Crystal record: C10H6Tl2F4N4 (C2/m)

C10H6Tl2F4N4 was modelled from C10H6B2F4N4 (C2/m) by replacing B by Ga, then replacing Ga by Tl.

Structure relaxed by HSE06+D3 in the program VASP. Relaxed separately: r2SCAN+D3(BJ) (our DFT code).

Computing times, on virtual CPUs of a shared AMD EPYC server
Method | k-points | One run
HSE06+D3 (VASP) | 3×3×3 | not given
r2SCAN+D3(BJ) (our DFT code) | 3×3×4 | 50 s on 1 CPU
mBEEF (VASP) | 3×3×4 | not given
mBJ (VASP) | 3×3×4 | not given
SCAN0 (VASP) | 2×2×2 | not given
HSE06+BSE (VASP) | 4×4×4 | not given
One run is the wall time to compute the 26-atom cell from scratch, at fixed geometry with those k-points, plus any analysis of its bands, orbitals and charges, which differs between methods. Semilocal runs correct the energies, forces and stresses of HSE06+D3 (VASP) for a coarse k-mesh, and a single run's time leaves them out. The time of a method with +BSE in its name includes its semilocal bands and screening, but not the run whose gap it borrows.

Spin-orbit coupling is left out of the properties listed below, though the crystal holds Tl. The formation energy's elemental references include diamond-cubic C. HSE06+D3 (VASP): In tests on layered crystals, this functional mostly had a layer's own lattice within 1%, but put the layers 2 to 3% too far apart. The HSE06+D3 k-mesh is coarse, which can put its gap about 0.05 eV off.

Band gap (eV): HSE06+D3 gives 2.98, r2SCAN+D3(BJ) gives 1.94
Formation energy (eV/atom): r2SCAN+D3(BJ) gives −0.116
Volume per atom (Å³): HSE06+D3 gives 13.10, r2SCAN+D3(BJ) gives 12.23
Harmonic-mean electron mass (m_e): r2SCAN+D3(BJ) gives 2.198

In HSE06+D3 the gap is nearly direct; the valence edge is mainly C p; the conduction edge is mainly Tl s and F p. Local-orbital PBEsol+D3 in the program SIESTA disagrees on the harmonic-mean electron mass, giving 2.927 m_e. SCAN0 typically makes a semiconductor's gap 0.7 eV too wide. The hybrid SCAN0 in the program VASP disagrees on the band gap, giving 3.80 eV. The machine-learned potential SevenNet-l3i5+D3(BJ) has no result, as it relaxes the parent to another structure. Excitons were added by the Bethe-Salpeter equation (HSE06+BSE, in VASP), on r2SCAN bands moved rigidly to the gap of HSE06+D3. In tests, such excitons' binding energies lay 10 to 90% above those of published calculations. The ions are held still. In a polar crystal their screening weakens the real binding, at times severalfold if it is well under 1 eV. In HSE06+BSE, the lowest direct exciton's binding energy is 1.21 eV. The binding energy counts from the smallest direct gap, and that exciton is dark or weak.

At 0 K, rVV10 in our DFT code finds a vibration that is very soft or unstable.

{"space_group": "C2/m (No. 12)", "abc_angstrom": [10.504, 9.71, 6.683], "angles": [90, 92.61, 90], "sites": [["H", "8j", 0.1491, 0.222, 0.078], ["H", "4i", 0.3284, 0, 0.5117], ["Tl", "4h", 0, 0.1981, 0.5], ["C", "4i", 0.2843, 0, 0.6531], ["C", "4i", 0.7647, 0, 0.1873], ["C", "4i", 0.8226, 0, 0.0012], ["C", "8j", 0.1414, 0.1137, 0.1108], ["N", "8j", 0.0895, 0.0697, 0.2769], ["F", "8j", 0.3915, 0.1787, 0.3116]]}